Relaxed structures: NaH2OCl

Hydrostatic pressure was applied to NaH2OCl. The atoms and the lattice relaxed at each pressure.

NaH2OCl (Cmcm), at 1.5 GPa, relaxed in PBEsol (VASP):
{"group": "Cmcm", "cell": {"a": 7.815, "b": 8.136, "c": 8.154}, "sites": [["Cl", "8g", 0.2336, 0.0527, 0.25], ["H", "16h", 0.0995, 0.3275, 0.5908], ["Na", "4a", 0, 0, 0], ["Na", "4c", 0, 0.3273, 0.25], ["O", "8f", 0, 0.2831, 0.5287]]}

NaH2OCl (Cmcm), at 3 GPa, relaxed in PBEsol (VASP):
{"group": "Cmcm", "cell": {"a": 7.719, "b": 7.946, "c": 8.067}, "sites": [["Cl", "8g", 0.232, 0.0478, 0.25], ["H", "16h", 0.1008, 0.3312, 0.5917], ["Na", "4a", 0, 0, 0], ["Na", "4c", 0, 0.325, 0.25], ["O", "8f", 0, 0.2859, 0.529]]}

NaH2OCl (Cmcm), at 4.5 GPa, relaxed in PBEsol (VASP):
{"group": "Cmcm", "cell": {"a": 7.648, "b": 7.786, "c": 7.991}, "sites": [["Cl", "8g", 0.2305, 0.0436, 0.25], ["H", "16h", 0.1018, 0.3345, 0.5926], ["Na", "4a", 0, 0, 0], ["Na", "4c", 0, 0.3231, 0.25], ["O", "8f", 0, 0.2885, 0.5294]]}
